Trigonal Ni2PdCuSn4 from first principles

Ni2PdCuSn4 was modelled from Ni2AuCuSn4 (P-3m1; itself made from NiAuSn2 by substitution) by replacing Au by Pd.

How was it computed?
r2SCAN: meta-GGA DFT (our DFT code), gave the structure
HSE06: hybrid DFT (our DFT code), relaxed for itself
PBEsol: plane-wave DFT (our DFT code), relaxed for itself
MACE-MPA-0: machine-learned potential, relaxed for itself

Computing times, on virtual CPUs of a shared AMD EPYC server
Method | k-points | One run
r2SCAN (our DFT code) | 10×10×4 | 59 s on 1 CPU
r2SCAN (VASP) | 10×10×4 | not given
PBEsol (our DFT code) | 10×10×4 | 60 s on 1 CPU
r2SCAN (our DFT code, second run) | 10×10×4 | 34 s on 1 CPU
SCAN+rVV10 (VASP) | 10×10×4 | not given
HSE06 (our DFT code) | 8×8×3 | 44 s on 4 CPUs
MACE-MPA-0 | n/a | under 1 s on 1 CPU
One run is the wall time to compute the 8-atom cell from scratch, at fixed geometry with those k-points, plus any analysis of its bands, orbitals and charges, which differs between methods.

The properties listed below are for a state with no moment on Ni. HSE06 tends to make a metal's bands too wide and its moments too large, so a GGA is often nearer to measurement. The density of states is a broadened average over interpolated bands, and can be 20% or more from the value at the Fermi level itself.

Where are the atoms?
The crystal is trigonal (P-3m1). Its primitive cell in fractional coordinates:
a, b, c = 4.013, 4.013, 10.385 Å; α, β, γ = 90°, 90°, 120°
Ni 0 0 0.758
Ni 0 0 0.242
Cu 0 0 0
Sn 0.3333 0.6667 0.8709
Sn 0.6667 0.3333 0.1291
Sn 0.3333 0.6667 0.3603
Sn 0.6667 0.3333 0.6397
Pd 0 0 0.5

What does the calculation predict?
Property | r2SCAN | HSE06 | PBEsol | MACE-MPA-0
Formation energy (eV/atom) | −0.224 | −0.303 | −0.305 | −0.258
Volume per atom (Å³) | 18.11 | 18.10 | 17.82 | 18.78
Bulk modulus (GPa) | n/a | n/a | 118 | 90
Density of states at E_F (states/eV per atom) | 0.47 | 0.31 | 0.49 | n/a
Shear modulus (GPa) | n/a | n/a | 47 | 35
Debye temperature from elasticity (K) | n/a | n/a | 293 | 256
Highest phonon at Γ (cm⁻¹) | n/a | n/a | 250 | 212

It has no band gap in r2SCAN, and the states at the Fermi level are mainly Sn p and Ni d. It has none in HSE06 either.

What is known of its stability?
At 0 K, PBEsol finds no imaginary vibration at the zone centre.